Relaxed structures: Ta3Mo5

In Ta3Mo5, every Ta atom was replaced by Ti or Nb. Each began in the structure of Ta3Mo5, and the atoms and the lattice relaxed within its symmetry.

Ta3Mo5 (Cmmm), relaxed in rev-vdW-DF2 (VASP):
{"group": "Cmmm", "cell": {"a": 6.398, "b": 9.053, "c": 4.519}, "sites": [["Mo", "2b", 0, 0.5, 0], ["Mo", "4e", 0.25, 0.25, 0], ["Mo", "4h", 0.2471, 0.5, 0.5], ["Ta", "2a", 0, 0, 0], ["Ta", "4j", 0, 0.2489, 0.5]]}

Ta3Mo5 (Cmmm), relaxed in GAM (VASP):
{"group": "Cmmm", "cell": {"a": 6.426, "b": 9.071, "c": 4.54}, "sites": [["Mo", "2b", 0, 0.5, 0], ["Mo", "4e", 0.25, 0.25, 0], ["Mo", "4h", 0.2466, 0.5, 0.5], ["Ta", "2a", 0, 0, 0], ["Ta", "4j", 0, 0.2488, 0.5]]}

Ta3Mo5 (Cmmm), relaxed in r2SCAN+SOC (our DFT code):
{"group": "Cmmm", "cell": {"a": 6.402, "b": 9.055, "c": 4.522}, "sites": [["Mo", "2b", 0, 0.5, 0], ["Mo", "4e", 0.25, 0.25, 0], ["Mo", "4h", 0.2467, 0.5, 0.5], ["Ta", "2a", 0, 0, 0], ["Ta", "4j", 0, 0.2486, 0.5]]}

Ta3Mo5 (Cmmm), relaxed in HSE06 (our DFT code):
{"group": "Cmmm", "cell": {"a": 6.377, "b": 9.014, "c": 4.51}, "sites": [["Mo", "2b", 0, 0.5, 0], ["Mo", "4e", 0.25, 0.25, 0], ["Mo", "4h", 0.246, 0.5, 0.5], ["Ta", "2a", 0, 0, 0], ["Ta", "4j", 0, 0.2485, 0.5]]}

Ta3Mo5 (Cmmm), relaxed in LDA (SIESTA):
{"group": "Cmmm", "cell": {"a": 6.323, "b": 8.949, "c": 4.468}, "sites": [["Mo", "2b", 0, 0.5, 0], ["Mo", "4e", 0.25, 0.25, 0], ["Mo", "4h", 0.2476, 0.5, 0.5], ["Ta", "2a", 0, 0, 0], ["Ta", "4j", 0, 0.2491, 0.5]]}

Ti3Mo5 (Cmmm), relaxed in r2SCAN+SOC (our DFT code):
{"group": "Cmmm", "cell": {"a": 6.315, "b": 8.734, "c": 4.53}, "sites": [["Mo", "2b", 0, 0.5, 0], ["Mo", "4e", 0.25, 0.25, 0], ["Mo", "4h", 0.2441, 0.5, 0.5], ["Ti", "2a", 0, 0, 0], ["Ti", "4j", 0, 0.2468, 0.5]]}

Ti3Mo5 (Cmmm), relaxed in HSE06 (our DFT code):
{"group": "Cmmm", "cell": {"a": 6.334, "b": 8.541, "c": 4.572}, "sites": [["Mo", "2b", 0, 0.5, 0], ["Mo", "4e", 0.25, 0.25, 0], ["Mo", "4h", 0.2419, 0.5, 0.5], ["Ti", "2a", 0, 0, 0], ["Ti", "4j", 0, 0.2449, 0.5]]}

Nb3Mo5 (Cmmm), relaxed in PBEsol (our DFT code):
{"group": "Cmmm", "cell": {"a": 6.354, "b": 8.991, "c": 4.498}, "sites": [["Mo", "2b", 0, 0.5, 0], ["Mo", "4e", 0.25, 0.25, 0], ["Mo", "4h", 0.2475, 0.5, 0.5], ["Nb", "2a", 0, 0, 0], ["Nb", "4j", 0, 0.2502, 0.5]]}

Nb3Mo5 (Cmmm), relaxed in rev-vdW-DF2 (VASP):
{"group": "Cmmm", "cell": {"a": 6.39, "b": 9.044, "c": 4.522}, "sites": [["Mo", "2b", 0, 0.5, 0], ["Mo", "4e", 0.25, 0.25, 0], ["Mo", "4h", 0.2476, 0.5, 0.5], ["Nb", "2a", 0, 0, 0], ["Nb", "4j", 0, 0.25, 0.5]]}

Nb3Mo5 (Cmmm), relaxed in GAM (VASP):
{"group": "Cmmm", "cell": {"a": 6.425, "b": 9.088, "c": 4.538}, "sites": [["Mo", "2b", 0, 0.5, 0], ["Mo", "4e", 0.25, 0.25, 0], ["Mo", "4h", 0.2473, 0.5, 0.5], ["Nb", "2a", 0, 0, 0], ["Nb", "4j", 0, 0.2501, 0.5]]}

Nb3Mo5 (Cmmm), relaxed in r2SCAN+SOC (our DFT code):
{"group": "Cmmm", "cell": {"a": 6.404, "b": 9.067, "c": 4.526}, "sites": [["Mo", "2b", 0, 0.5, 0], ["Mo", "4e", 0.25, 0.25, 0], ["Mo", "4h", 0.2472, 0.5, 0.5], ["Nb", "2a", 0, 0, 0], ["Nb", "4j", 0, 0.25, 0.5]]}

Nb3Mo5 (Cmmm), relaxed in HSE06 (our DFT code):
{"group": "Cmmm", "cell": {"a": 6.372, "b": 9.007, "c": 4.505}, "sites": [["Mo", "2b", 0, 0.5, 0], ["Mo", "4e", 0.25, 0.25, 0], ["Mo", "4h", 0.2467, 0.5, 0.5], ["Nb", "2a", 0, 0, 0], ["Nb", "4j", 0, 0.2497, 0.5]]}

Nb3Mo5 (Cmmm), relaxed in LDA (SIESTA):
{"group": "Cmmm", "cell": {"a": 6.326, "b": 8.95, "c": 4.481}, "sites": [["Mo", "2b", 0, 0.5, 0], ["Mo", "4e", 0.25, 0.25, 0], ["Mo", "4h", 0.2477, 0.5, 0.5], ["Nb", "2a", 0, 0, 0], ["Nb", "4j", 0, 0.2502, 0.5]]}
